Crystal record: HfTi2MoO8 (Imm2)

This crystal was derived from HfTi2VO8 (Imm2; itself made from TiO2 by substitution) by replacing V by Mo.

r2SCAN: meta-GGA DFT (VASP), gave the structure
PBEsol: plane-wave DFT (VASP), relaxed for itself
MACE-MPA-0: machine-learned potential, relaxed for itself

Computing times, on virtual CPUs of a shared Intel Xeon server
Method | k-points | One run
r2SCAN (VASP) | 7×7×7 | 3.6 min on 12 CPUs
PBEsol (VASP) | 7×7×7 | 2.6 min on 8 CPUs
r2SCAN+rVV10 (VASP) | 7×7×7 | 5.3 min on 8 CPUs
HSE06 (VASP) | 4×4×4 | 44 min on 16 CPUs
MACE-MPA-0 | n/a | under 1 s on 1 CPU
One run is the wall time to compute the 12-atom cell from scratch, at fixed geometry with those k-points, plus any analysis of its bands, orbitals and charges, which differs between methods.

r2SCAN tends to overstate a metal's moments. r2SCAN often misses the gap of magnetic compounds like this one. The density of states is a broadened average over interpolated bands, and can be 20% or more from the value at the Fermi level itself. The spins were started parallel, and another order may lie lower.

data_HfTi2MoO8
_symmetry_space_group_name_H-M 'Imm2'
_symmetry_Int_Tables_number 44
_cell_length_a 6.586
_cell_length_b 6.644
_cell_length_c 6.138
_cell_angle_alpha 90
_cell_angle_beta 90
_cell_angle_gamma 90
loop_
_atom_site_label
_atom_site_fract_x
_atom_site_fract_y
_atom_site_fract_z
O1 0.3015 0 0.7618
O2 0 0.1952 0.4928
O3 0.3027 0 0.2387
O4 0 0.191 0.009
Ti1 0.5 0 0.0003
Ti2 0 0 0.2502
Mo1 0 0 0.7487
Hf1 0.5 0 0.4964

At 0 K, MACE-MPA-0 finds it unstable, with imaginary vibration at the zone centre (down to 84i cm⁻¹).

Property | r2SCAN | PBEsol | MACE-MPA-0
Formation energy (eV/atom) | −3.133 | −2.915 | n/a
Spin moment per atom (μB) | 0.17 | 0.17 | n/a
Volume per atom (Å³) | 11.19 | 11.07 | 11.64
Density of states within 0.4 eV of E_F (states/eV per atom) | 0.19 | 0.32 | n/a

It has no band gap in r2SCAN, and the states at the Fermi level are mainly Mo d.